Relaxed structures: MoCr4

Films of MoCr4 with (100) faces were cut to different thicknesses. Each has the bulk's composition, and bare surfaces. Indices refer to the conventional cell of the ordered crystal (I4/m). On the cubic axes of the simpler crystal in which Cr and Mo aren't told apart, (100) is of the type {210}. The in-plane lattice was held at the bulk's, and all atoms relaxed.

MoCr4 (I4/m), relaxed in r2SCAN+rVV10:
{"group": "I4/m", "cell": {"a": 6.48, "c": 2.901}, "sites": [["Cr", "8h", 0.0992, 0.6937, 0.5], ["Mo", "2a", 0, 0, 0]]}

The (100) surface of MoCr4 (I4/m), 6.5 Å film, relaxed in r2SCAN:
10
Lattice="6.4943 0 0 0 2.908 0 0 0 18.7333" pbc="T T F"
Cr 0.536 1.454 6.735
Cr 5.346 0 7.188
Mo 3.264 1.454 7.64
Cr 1.275 0 8.413
Cr 5.822 1.454 9.116
Cr 3.919 0 9.618
Cr 1.973 1.454 10.321
Mo 6.477 0 11.093
Cr 4.395 1.454 11.545
Cr 2.711 0 11.998

The (100) surface of MoCr4 (I4/m), 6.5 Å film, relaxed in PBEsol:
10
Lattice="6.4565 0 0 0 2.892 0 0 0 18.7333" pbc="T T F"
Cr 0.55 1.446 6.755
Cr 5.311 0 7.209
Mo 3.24 1.446 7.638
Cr 1.273 0 8.425
Cr 5.786 1.446 9.111
Cr 3.898 0 9.623
Cr 1.955 1.446 10.308
Mo 6.445 0 11.096
Cr 4.374 1.446 11.524
Cr 2.678 0 11.979

The (100) surface of MoCr4 (I4/m), 6.5 Å film, relaxed in r2SCAN+rVV10:
10
Lattice="6.4797 0 0 0 2.9009 0 0 0 18.7333" pbc="T T F"
Cr 0.541 1.45 6.737
Cr 5.333 0 7.192
Mo 3.254 1.45 7.638
Cr 1.271 0 8.418
Cr 5.808 1.45 9.114
Cr 3.911 0 9.619
Cr 1.969 1.45 10.315
Mo 6.466 0 11.095
Cr 4.386 1.45 11.541
Cr 2.699 0 11.996

The (100) surface of MoCr4 (I4/m), 9.7 Å film, relaxed in r2SCAN:
15
Lattice="6.4943 0 0 0 2.908 0 0 0 21.9616" pbc="T T F"
Cr 0.512 1.454 6.698
Cr 5.319 0 7.223
Mo 3.245 1.454 7.642
Cr 1.282 0 8.379
Cr 5.798 1.454 9.059
Cr 3.865 0 9.695
Cr 1.999 1.454 10.316
Mo 0 0 10.981
Cr 4.495 1.454 11.645
Cr 2.629 0 12.267
Cr 0.696 1.454 12.902
Cr 5.212 0 13.582
Mo 3.25 1.454 14.32
Cr 1.175 0 14.739
Cr 5.982 1.454 15.263

The (100) surface of MoCr4 (I4/m), 9.7 Å film, relaxed in r2SCAN+rVV10:
15
Lattice="6.4797 0 0 0 2.9009 0 0 0 21.9616" pbc="T T F"
Cr 0.516 1.45 6.703
Cr 5.307 0 7.227
Mo 3.235 1.45 7.644
Cr 1.278 0 8.388
Cr 5.785 1.45 9.062
Cr 3.857 0 9.698
Cr 1.995 1.45 10.318
Mo 0 0 10.981
Cr 4.485 1.45 11.644
Cr 2.623 0 12.264
Cr 0.695 1.45 12.899
Cr 5.202 0 13.574
Mo 3.245 1.45 14.317
Cr 1.173 0 14.735
Cr 5.964 1.45 15.258

The (100) surface of MoCr4 (I4/m), 12.9 Å film, relaxed in r2SCAN:
20
Lattice="6.4943 0 0 0 2.908 0 0 0 25.1898" pbc="T T F"
Cr 0.521 1.454 6.692
Cr 5.326 0 7.204
Mo 3.248 1.454 7.64
Cr 1.283 0 8.367
Cr 5.795 1.454 9.049
Cr 3.882 0 9.678
Cr 1.986 1.454 10.315
Mo 0.005 0 10.982
Cr 4.494 1.454 11.621
Cr 2.615 0 12.22
Cr 0.632 1.454 12.969
Cr 5.247 0 13.569
Mo 3.242 1.454 14.207
Cr 1.261 0 14.875
Cr 5.859 1.454 15.512
Cr 3.946 0 16.141
Cr 1.964 1.454 16.822
Mo 6.493 0 17.55
Cr 4.416 1.454 17.986
Cr 2.726 0 18.498

The (100) surface of MoCr4 (I4/m), 12.9 Å film, relaxed in PBEsol:
20
Lattice="6.4565 0 0 0 2.892 0 0 0 25.1898" pbc="T T F"
Cr 0.541 1.446 6.734
Cr 5.291 0 7.237
Mo 3.228 1.446 7.661
Cr 1.277 0 8.402
Cr 5.759 1.446 9.066
Cr 3.855 0 9.697
Cr 1.973 1.446 10.328
Mo 0.001 0 10.995
Cr 4.47 1.446 11.623
Cr 2.598 0 12.225
Cr 0.631 1.446 12.964
Cr 5.215 0 13.566
Mo 3.227 1.446 14.195
Cr 1.255 0 14.862
Cr 5.83 1.446 15.493
Cr 3.926 0 16.124
Cr 1.951 1.446 16.788
Mo 0 0 17.529
Cr 4.393 1.446 17.953
Cr 2.687 0 18.455

The (100) surface of MoCr4 (I4/m), 12.9 Å film, relaxed in r2SCAN+rVV10:
20
Lattice="6.4797 0 0 0 2.9009 0 0 0 25.1898" pbc="T T F"
Cr 0.525 1.45 6.701
Cr 5.312 0 7.212
Mo 3.239 1.45 7.644
Cr 1.279 0 8.38
Cr 5.782 1.45 9.054
Cr 3.873 0 9.685
Cr 1.982 1.45 10.319
Mo 0.004 0 10.986
Cr 4.484 1.45 11.622
Cr 2.608 0 12.222
Cr 0.632 1.45 12.968
Cr 5.236 0 13.568
Mo 3.236 1.45 14.203
Cr 1.258 0 14.871
Cr 5.847 1.45 15.505
Cr 3.938 0 16.136
Cr 1.961 1.45 16.81
Mo 0.001 0 17.546
Cr 4.407 1.45 17.978
Cr 2.715 0 18.489

The (100) surface of MoCr4 (I4/m), 16.1 Å film, relaxed in r2SCAN:
25
Lattice="6.4943 0 0 0 2.908 0 0 0 28.4181" pbc="T T F"
Cr 0.527 1.454 6.679
Cr 5.332 0 7.195
Mo 3.253 1.454 7.63
Cr 1.289 0 8.359
Cr 5.805 1.454 9.039
Cr 3.885 0 9.67
Cr 1.992 1.454 10.305
Mo 0.005 0 10.977
Cr 4.497 1.454 11.609
Cr 2.617 0 12.213
Cr 0.647 1.454 12.952
Cr 5.235 0 13.566
Mo 3.247 1.454 14.209
Cr 1.259 0 14.852
Cr 5.847 1.454 15.466
Cr 3.877 0 16.205
Cr 1.998 1.454 16.809
Mo 6.489 0 17.441
Cr 4.502 1.454 18.114
Cr 2.609 0 18.748
Cr 0.69 1.454 19.379
Cr 5.205 0 20.059
Mo 3.241 1.454 20.788
Cr 1.163 0 21.223
Cr 5.967 1.454 21.739

The (100) surface of MoCr4 (I4/m), 16.1 Å film, relaxed in PBEsol:
25
Lattice="6.4565 0 0 0 2.892 0 0 0 28.4181" pbc="T T F"
Cr 0.552 1.446 6.731
Cr 5.298 0 7.238
Mo 3.234 1.446 7.66
Cr 1.284 0 8.4
Cr 5.769 1.446 9.067
Cr 3.86 0 9.697
Cr 1.982 1.446 10.328
Mo 0.004 0 10.997
Cr 4.473 1.446 11.623
Cr 2.602 0 12.225
Cr 0.643 1.446 12.959
Cr 5.201 0 13.57
Mo 3.228 1.446 14.209
Cr 1.255 0 14.848
Cr 5.813 1.446 15.459
Cr 3.854 0 16.193
Cr 1.983 1.446 16.795
Mo 6.453 0 17.421
Cr 4.475 1.446 18.09
Cr 2.597 0 18.721
Cr 0.688 1.446 19.352
Cr 5.172 0 20.018
Mo 3.223 1.446 20.758
Cr 1.158 0 21.18
Cr 5.905 1.446 21.687

The (100) surface of MoCr4 (I4/m), 16.1 Å film, relaxed in r2SCAN+rVV10:
25
Lattice="6.4797 0 0 0 2.9009 0 0 0 28.4181" pbc="T T F"
Cr 0.532 1.45 6.692
Cr 5.32 0 7.207
Mo 3.244 1.45 7.64
Cr 1.285 0 8.377
Cr 5.792 1.45 9.049
Cr 3.877 0 9.681
Cr 1.988 1.45 10.313
Mo 0.004 0 10.985
Cr 4.486 1.45 11.615
Cr 2.61 0 12.218
Cr 0.646 1.45 12.955
Cr 5.223 0 13.568
Mo 3.24 1.45 14.209
Cr 1.256 0 14.851
Cr 5.834 1.45 15.463
Cr 3.87 0 16.2
Cr 1.993 1.45 16.803
Mo 6.476 0 17.433
Cr 4.491 1.45 18.105
Cr 2.603 0 18.737
Cr 0.688 1.45 19.369
Cr 5.195 0 20.042
Mo 3.236 1.45 20.778
Cr 1.159 0 21.211
Cr 5.947 1.45 21.727
